Relaxed structures: Zr2Zn3

Films of Zr2Zn3 with (100) faces were cut to different thicknesses. Each has the bulk's composition, and bare surfaces. The in-plane lattice was held at the bulk's, and all atoms relaxed.

Zr2Zn3 (Fdd2), relaxed in PBEsol:
{"group": "Fdd2", "cell": {"a": 9.262, "b": 13.695, "c": 5.426}, "sites": [["Zn", "8a", 0, 0, 0.1694], ["Zn", "16b", 0.0735, 0.1192, 0.5041], ["Zr", "16b", 0.0808, 0.1978, 0.9997]]}

The (100) surface of Zr2Zn3 (Fdd2), 4.6 Å film, relaxed in r2SCAN:
10
Lattice="5.4844 0 0 -2.7422 6.867 0 0 0 16.8122" pbc="T T F"
Zn 2.936 0 6.779
Zn -0.161 1.293 7.047
Zn -2.192 5.574 7.047
Zr 2.982 2.84 7.7
Zr 0.149 4.027 7.7
Zr 1.52 0.594 9.112
Zr 1.611 6.273 9.112
Zn -0.821 2.14 9.765
Zn -1.533 4.727 9.765
Zn 1.565 3.434 10.033

The (100) surface of Zr2Zn3 (Fdd2), 4.6 Å film, relaxed in PBEsol:
10
Lattice="5.4263 0 0 -2.7132 6.8468 0 0 0 16.8122" pbc="T T F"
Zn 2.905 0 6.786
Zn -0.149 1.294 7.06
Zn -2.18 5.552 7.06
Zr 2.944 2.824 7.703
Zr 0.153 4.023 7.704
Zr 1.51 0.6 9.109
Zr 1.588 6.247 9.109
Zn -0.824 2.129 9.753
Zn -1.505 4.718 9.753
Zn 1.549 3.423 10.026

The (100) surface of Zr2Zn3 (Fdd2), 6.9 Å film, relaxed in r2SCAN:
15
Lattice="5.4844 0 0 -2.7422 6.867 0 0 0 19.1273" pbc="T T F"
Zn -0.058 1.29 6.654
Zr 2.755 2.582 6.771
Zn 0.683 6.677 7.325
Zn 2.896 5.366 7.623
Zr 0.006 3.912 8.054
Zr 1.406 0.951 9.011
Zn 4.146 1.632 9.03
Zn 2.552 3.434 9.564
Zn -1.338 5.235 10.097
Zr 1.406 5.916 10.116
Zr 0.006 2.955 11.074
Zn 2.896 1.501 11.504
Zn 0.683 0.19 11.802
Zr 2.756 4.285 12.356
Zn -0.058 5.577 12.473

The (100) surface of Zr2Zn3 (Fdd2), 6.9 Å film, relaxed in PBEsol:
15
Lattice="5.4263 0 0 -2.7132 6.8468 0 0 0 19.1273" pbc="T T F"
Zn -0.053 1.254 6.712
Zr 2.718 2.593 6.831
Zn 0.602 6.63 7.33
Zn 2.898 5.381 7.617
Zr 0.015 3.874 8.067
Zn 4.115 1.608 9.04
Zr 1.403 0.96 9.058
Zn 2.546 3.423 9.564
Zn -1.311 5.239 10.087
Zr 1.403 5.887 10.069
Zr 0.015 2.973 11.06
Zn 2.898 1.466 11.511
Zn 0.602 0.216 11.797
Zr 2.718 4.254 12.297
Zn -0.053 5.593 12.415

The (100) surface of Zr2Zn3 (Fdd2), 9.3 Å film, relaxed in r2SCAN:
20
Lattice="5.4844 0 0 -2.7422 6.867 0 0 0 21.4424" pbc="T T F"
Zn -0.088 1.672 6.507
Zr 2.662 2.61 6.701
Zn 0.925 6.843 7.372
Zn 2.821 5.245 7.766
Zr 0.061 4.116 7.945
Zr 1.34 0.756 8.833
Zn 4.132 1.849 8.97
Zn 2.324 3.452 9.559
Zn -1.32 5.066 10.18
Zr 1.427 6.159 10.267
Zr 0.056 2.725 11.175
Zn 2.793 1.632 11.263
Zn 0.953 0.019 11.884
Zn 0.018 5.283 12.473
Zr 2.711 4.19 12.609
Zr 4.174 0.683 13.497
Zn 1.45 1.811 13.677
Zn -0.447 3.41 14.07
Zr -1.451 6.043 14.741
Zn 1.283 5.105 14.936

The (100) surface of Zr2Zn3 (Fdd2), 9.3 Å film, relaxed in PBEsol:
20
Lattice="5.4263 0 0 -2.7132 6.8468 0 0 0 21.4424" pbc="T T F"
Zn -0.108 1.618 6.564
Zr 2.601 2.594 6.794
Zn 0.868 6.792 7.403
Zn 2.817 5.255 7.772
Zr 0.07 4.084 7.979
Zr 1.33 0.778 8.871
Zn 4.097 1.839 8.999
Zn 2.312 3.465 9.574
Zn -1.288 5.073 10.175
Zr 1.431 6.159 10.259
Zr 0.075 2.736 11.183
Zn 2.782 1.65 11.268
Zn 0.955 0.041 11.868
Zn 0.028 5.263 12.444
Zr 2.687 4.201 12.571
Zr 4.139 0.661 13.464
Zn 1.46 1.831 13.67
Zn -0.489 3.368 14.039
Zr -1.469 6.018 14.649
Zn 1.249 5.041 14.878
